Relaxed structures: LiMgPdHg

In LiMgPdHg, one Hg atom in 8 was replaced by Zn or Au. All runs used one cell of 32 atoms, in which the atoms and the lattice relaxed.

Zn substituting for Hg in LiMgPdHg (F-43m), 1 in 8, relaxed in PBE (VASP):
{"group": "F-43m", "cell": {"a": 12.978}, "sites": [["Hg", "4b", 0, 0, 0.5], ["Hg", "24g", 0.0027, 0.25, 0.75], ["Li", "16e", 0.1231, 0.1231, 0.1231], ["Li", "16e", 0.124, 0.124, 0.624], ["Mg", "4c", 0.25, 0.25, 0.25], ["Mg", "4d", 0.25, 0.25, 0.75], ["Mg", "24f", 0, 0, 0.2504], ["Pd", "16e", 0.1179, 0.1179, 0.8821], ["Pd", "16e", 0.1254, 0.1254, 0.3746], ["Zn", "4a", 0, 0, 0]]}

Au substituting for Hg in LiMgPdHg (F-43m), 1 in 8, relaxed in PBE (VASP):
{"group": "F-43m", "cell": {"a": 13.006}, "sites": [["Au", "4a", 0, 0, 0], ["Hg", "4b", 0, 0, 0.5], ["Hg", "24g", 0.0003, 0.25, 0.25], ["Li", "16e", 0.1229, 0.1229, 0.1229], ["Li", "16e", 0.1244, 0.1244, 0.6244], ["Mg", "4c", 0.25, 0.25, 0.25], ["Mg", "4d", 0.25, 0.25, 0.75], ["Mg", "24f", 0, 0, 0.2469], ["Pd", "16e", 0.1247, 0.1247, 0.3753], ["Pd", "16e", 0.1248, 0.1248, 0.8752]]}
